Relaxed structures: TiNi4Al5

In TiNi4Al5, every Al atom was replaced by Si, Cu, Ge or Pt. Each began in the structure of TiNi4Al5, and the atoms and the lattice relaxed within its symmetry.

TiNi4Al5 (P4/mmm), relaxed in PBEsol (VASP):
{"group": "P4/mmm", "cell": {"a": 2.857, "c": 15.361}, "sites": [["Al", "1d", 0.5, 0.5, 0.5], ["Al", "2h", 0.5, 0.5, 0.1267], ["Al", "2h", 0.5, 0.5, 0.3135], ["Ni", "2g", 0, 0, 0.2203], ["Ni", "2g", 0, 0, 0.4068], ["Ti", "1a", 0, 0, 0]]}

TiNi4Pt5 (P4/mmm), spin-polarized, relaxed in r2SCAN (VASP) (doubtful):
{"group": "P4/mmm", "cell": {"a": 2.744, "c": 17.99}, "sites": [["Ni", "2g", 0, 0, 0.2083], ["Ni", "2g", 0, 0, 0.402], ["Pt", "1d", 0.5, 0.5, 0.5], ["Pt", "2h", 0.5, 0.5, 0.106], ["Pt", "2h", 0.5, 0.5, 0.3048], ["Ti", "1a", 0, 0, 0]]}

TiNi4Cu5 (P4/mmm), held on the lattice of TiNi4Al5, spin-polarized, relaxed in PBEsol (VASP):
{"group": "P4/mmm", "cell": {"a": 2.857, "c": 15.361}, "sites": [["Cu", "1d", 0.5, 0.5, 0.5], ["Cu", "2h", 0.5, 0.5, 0.1206], ["Cu", "2h", 0.5, 0.5, 0.3109], ["Ni", "2g", 0, 0, 0.2164], ["Ni", "2g", 0, 0, 0.4054], ["Ti", "1a", 0, 0, 0]]}
